Monoclinic Zr2TiS3H3Cl3 from first principles

This crystal was modelled from ZrSHBr (R3m) by replacing 33.3% of the Zr by Ti in an ordered pattern, then replacing Br by Cl.

Method
The geometry is from r2SCAN+D3(BJ) (our DFT code, 500 eV cutoff) under symmetry constraints. Values from the hybrid HSE06+D3(BJ) (our DFT code) and rVV10 (our DFT code) follow a separate relaxation.

Computing times, on virtual CPUs of a shared AMD EPYC server
Method | k-points | One run
r2SCAN+D3(BJ) (our DFT code) | 5×5×4 | 77 s on 1 CPU
rVV10 (our DFT code) | 5×5×4 | 36 s on 1 CPU
r2SCAN+D3(BJ)-ATM (our DFT code) | 5×5×4 | 36 s on 1 CPU
DD-r2SCANH (our DFT code) | 3×3×2 | 62 s on 1 CPU
HSE06+D3(BJ) (our DFT code) | 3×3×3 | 69 s on 1 CPU
RPA@r2SCAN (VASP) | n/a | not given
One run is the wall time to compute the 12-atom cell from scratch, at fixed geometry with those k-points, plus any analysis of its bands, orbitals and charges, which differs between methods. One run of DD-r2SCANH (our DFT code) leaves out the run for its permittivity. Semilocal runs correct the energies, forces and stresses of HSE06+D3(BJ) (our DFT code) for a coarse k-mesh, and a single run's time leaves them out. The RPA's time for a cell covers about twenty starts of its program, on the primitive cell and several k-meshes, which count as one run.

The formation energy's elemental references include the S8 molecule. HSE06+D3(BJ) (our DFT code): In tests on layered crystals, this functional made a layer's own lattice about 1% too small, and put the layers about 3% too close. The HSE06+D3(BJ) k-mesh is coarse, which can put its gap about 0.05 eV off.

Structure
data_Zr2TiS3H3Cl3
_symmetry_space_group_name_H-M 'Cm'
_symmetry_Int_Tables_number 8
_cell_length_a 5.925
_cell_length_b 10.263
_cell_length_c 6.677
_cell_angle_alpha 90
_cell_angle_beta 107.17
_cell_angle_gamma 90
loop_
_atom_site_label
_atom_site_fract_x
_atom_site_fract_y
_atom_site_fract_z
H1 0.1538 0.1603 0.9807
H2 0.6731 0 0.9808
S1 0.4022 0 0.2393
S2 0.4183 0.3386 0.2392
Cl1 0.2418 0.3367 0.7149
Cl2 0.2318 0 0.7156
Ti1 0.9988 0 0.9962
Zr1 0.4965 0.1667 0.9894

Stability
At 0 K, r2SCAN+D3(BJ) finds no imaginary vibration at the zone centre. The RPA's numerical error is about 5 meV per atom in a crystal with a clear gap and 15 in one without, or at times three times that, so it doesn't resolve smaller differences. In RPA@r2SCAN (VASP), at the r2SCAN+D3(BJ) geometry, this crystal's formation energy from the elements is −1.377 eV/atom.

Properties
Property | r2SCAN+D3(BJ) | HSE06+D3(BJ) | rVV10
Band gap (eV) | 1.74 | 2.43 | 1.44
Formation energy (eV/atom) | −1.494 | −1.471 | −1.361
Volume per atom (Å³) | 16.16 | 15.33 | 16.57
Bulk modulus (GPa) | n/a | 56 | 47
Harmonic-mean electron mass (m_e) | 1.666 | 1.350 | 1.710
Harmonic-mean hole mass (m_e) | 0.93 | 0.87 | 1.03

In r2SCAN+D3(BJ) the gap is indirect; the valence edge is mainly S p; the conduction edge is mainly Ti d.